Crystal record: LaCuTi2O6 (P4/mmm)

LaCuTi2O6 was built from LaAgTi2O6 (P4/mmm; itself made from SrTiO3 by substitution) by replacing Ag by Cu.

How was it computed?
PBE: plane-wave DFT (VASP), gave the structure
HSE03: hybrid DFT (our DFT code), at the PBE geometry
MACE-MPA-0: machine-learned potential, relaxed for itself

Computing times, on virtual CPUs of a shared Intel Xeon (Granite Rapids) server
Method | k-points | One run
PBE (VASP) | 7×7×4 | not given
r2SCAN+D3(BJ) (our DFT code) | 7×7×4 | 48 s on 1 CPU
HSE03 (our DFT code) | 4×4×2 | 4.3 min on 1 CPU
MACE-MPA-0 | n/a | under 1 s on 1 CPU
One run is the wall time to compute the 10-atom cell from scratch, at fixed geometry with those k-points, plus any analysis of its bands, orbitals and charges, which differs between methods.

A machine-learned potential finds that this structure, once disturbed, distorts and gains at least 96 meV per atom.

Where are the atoms?
The crystal is tetragonal (P4/mmm). Its primitive cell in JSON:
{"lattice_angstrom": [[-3.8683, 0.0, 0.0], [0.0, -3.8683, 0.0], [0.0, 0.0, 7.8955]], "species": ["O", "O", "O", "O", "O", "O", "Ti", "Ti", "Cu", "La"], "fractional": [[0.0, 0.5, 0.2677], [0.5, 0.0, 0.2677], [0.5, 0.5, 0.0], [0.0, 0.5, 0.7323], [0.5, 0.0, 0.7323], [0.5, 0.5, 0.5], [0.5, 0.5, 0.2392], [0.5, 0.5, 0.7608], [0.0, 0.0, 0.0], [0.0, 0.0, 0.5]]}

What does the calculation predict?
Band gap (eV): PBE gives 1.00, HSE03 gives 2.71
Formation energy (eV/atom): PBE gives −2.659, MACE-MPA-0 gives −2.780
Volume per atom (Å³): PBE gives 11.81, MACE-MPA-0 gives 11.91
Bulk modulus (GPa): MACE-MPA-0 gives 203

In PBE the gap is indirect; the valence edge is mainly Cu d; the conduction edge is mainly Ti d.

What is known of its stability?
At 0 K, PBE in our DFT code finds it unstable, with imaginary vibration at the zone centre (down to 115i cm⁻¹).